Tetragonal Na2TlAsO4 from first principles

Na2TlAsO4 was derived from Na2TlPS4 (I-42m) by replacing S by O, then replacing P by As.

Method
HSE06: hybrid DFT (VASP), gave the structure
r2SCAN: meta-GGA DFT (VASP), relaxed for itself
RPA@r2SCAN: random-phase approximation (VASP), at the HSE06 geometry

Computing times, on virtual CPUs of a shared AMD EPYC server
Method | k-points | One run
HSE06 (VASP) | 3×3×3 | 5.5 min on 4 CPUs
r2SCAN (VASP) | 6×6×6 | 3.5 min on 1 CPU
MS1 (VASP) | 6×6×6 | 3.3 min on 1 CPU
LAK (VASP) | 6×6×6 | 3 min on 2 CPUs
DSH (VASP) | 3×3×3 | 2.6 min on 6 CPUs
RPA@r2SCAN (VASP) | n/a | 59 min on 16 CPUs
One run is the wall time to compute the 8-atom cell from scratch, at fixed geometry with those k-points, plus any analysis of its bands, orbitals and charges, which differs between methods. One run of DSH (VASP) leaves out the run for its permittivity. Semilocal runs correct the energies, forces and stresses of HSE06 (VASP) for a coarse k-mesh, and a single run's time leaves them out. The RPA's time for a cell covers about twenty starts of its program, on the primitive cell and several k-meshes, which count as one run.

Spin-orbit coupling is left out of the properties listed below, though the crystal holds Tl. The RPA's numerical error is about 5 meV per atom in a crystal with a clear gap and 15 in one without, or at times three times that, so it doesn't resolve smaller differences. The HSE06 k-mesh is coarse, which can put its gap about 0.05 eV off.

Structure
{"space_group": "I-42m (No. 121)", "abc_angstrom": [5.749, 5.749, 7.699], "angles": [90, 90, 90], "sites": [["Na", "4d", 0, 0.5, 0.25], ["As", "2b", 0, 0, 0.5], ["O", "8i", 0.1715, 0.1715, 0.3732], ["Tl", "2a", 0, 0, 0]]}

Na has 4 O at 2.33 Å; Tl has 4 O at 2.84 Å; As has 4 O at 1.70 Å.

Stability
At 0 K, PBEsol in the program VASP finds a vibration that is very soft or unstable.

Properties
Band gap (eV): HSE06 gives 4.46, r2SCAN gives 3.67
Formation energy (eV/atom): HSE06 gives −1.537, r2SCAN gives −1.657, RPA@r2SCAN gives −1.717
Volume per atom (Å³): HSE06 gives 15.90, r2SCAN gives 15.47
Harmonic-mean electron mass (m_e): HSE06 gives 0.671, r2SCAN gives 0.698
Harmonic-mean hole mass (m_e): HSE06 gives 1.09, r2SCAN gives 1.25

In HSE06 the gap is indirect; the valence edge is mainly O p and Tl s. The hybrid DSH in the program VASP disagrees on the band gap, giving 5.72 eV.